Relaxed structures: InGaO3

In InGaO3, one In atom in 8 was replaced by Pd or W. All runs used one cell of 40 atoms, in which the atoms and the lattice relaxed.

Pd substituting for In in InGaO3 (P63/mmc), 1 in 8, spin-polarized, relaxed in r2SCAN:
{"group": "C2/m", "cell": {"a": 11.519, "b": 6.596, "c": 12.037, "beta": 90.42}, "sites": [["Ga", "4i", 0.1672, 0, 0.2514], ["Ga", "4i", 0.1705, 0.5, 0.2505], ["Ga", "8j", 0.0807, 0.2542, 0.7493], ["In", "2a", 0, 0, 0], ["In", "2b", 0, 0.5, 0], ["In", "2c", 0, 0, 0.5], ["In", "4e", 0.25, 0.25, 0], ["In", "4f", 0.25, 0.25, 0.5], ["O", "4i", 0.0009, 0, 0.7448], ["O", "4i", 0.0047, 0.5, 0.2454], ["O", "4i", 0.1648, 0, 0.4135], ["O", "4i", 0.1654, 0, 0.0893], ["O", "4i", 0.169, 0.5, 0.0874], ["O", "4i", 0.1739, 0.5, 0.4105], ["O", "8j", 0.0795, 0.2642, 0.5844], ["O", "8j", 0.083, 0.2495, 0.9125], ["O", "8j", 0.2463, 0.2525, 0.7488], ["Pd", "2d", 0, 0.5, 0.5]]}

Pd substituting for In in InGaO3 (P63/mmc), 1 in 8, spin-polarized, relaxed in PBEsol:
{"group": "C2/m", "cell": {"a": 11.534, "b": 6.61, "c": 12.032, "beta": 90.37}, "sites": [["Ga", "4i", 0.1672, 0, 0.2517], ["Ga", "4i", 0.1699, 0.5, 0.2506], ["Ga", "8j", 0.0809, 0.2541, 0.749], ["In", "2a", 0, 0, 0], ["In", "2b", 0, 0.5, 0], ["In", "2c", 0, 0, 0.5], ["In", "4e", 0.25, 0.25, 0], ["In", "4f", 0.25, 0.25, 0.5], ["O", "4i", 0.001, 0, 0.7437], ["O", "4i", 0.0042, 0.5, 0.2444], ["O", "4i", 0.1651, 0, 0.4142], ["O", "4i", 0.1655, 0, 0.0896], ["O", "4i", 0.169, 0.5, 0.0872], ["O", "4i", 0.1709, 0.5, 0.4117], ["O", "8j", 0.0791, 0.2657, 0.5837], ["O", "8j", 0.0832, 0.249, 0.9126], ["O", "8j", 0.2466, 0.2519, 0.7475], ["Pd", "2d", 0, 0.5, 0.5]]}

W substituting for In in InGaO3 (P63/mmc), 1 in 8, spin-polarized, relaxed in r2SCAN:
{"group": "P-3m1", "cell": {"a": 6.645, "c": 12.02}, "sites": [["Ga", "2d", "1/3", "2/3", 0.7514], ["Ga", "6i", 0.166, 0.332, 0.2497], ["In", "1b", 0, 0, 0.5], ["In", "3e", 0, 0.5, 0], ["In", "3f", 0, 0.5, 0.5], ["O", "2c", 0, 0, 0.2545], ["O", "2d", "1/3", "2/3", 0.5896], ["O", "2d", "1/3", "2/3", 0.9142], ["O", "6i", 0.0018, 0.5009, 0.246], ["O", "6i", 0.1608, 0.3216, 0.085], ["O", "6i", 0.1677, 0.3354, 0.4126], ["W", "1a", 0, 0, 0]]}

W substituting for In in InGaO3 (P63/mmc), 1 in 8, spin-polarized, relaxed in PBEsol:
{"group": "P-3m1", "cell": {"a": 6.661, "c": 12.053}, "sites": [["Ga", "2d", "1/3", "2/3", 0.7522], ["Ga", "6i", 0.1657, 0.3315, 0.2504], ["In", "1b", 0, 0, 0.5], ["In", "3e", 0, 0.5, 0], ["In", "3f", 0, 0.5, 0.5], ["O", "2c", 0, 0, 0.2565], ["O", "2d", "1/3", "2/3", 0.5908], ["O", "2d", "1/3", "2/3", 0.9163], ["O", "6i", 0.0031, 0.5015, 0.2424], ["O", "6i", 0.1551, 0.3103, 0.084], ["O", "6i", 0.1683, 0.3366, 0.4129], ["W", "1a", 0, 0, 0]]}
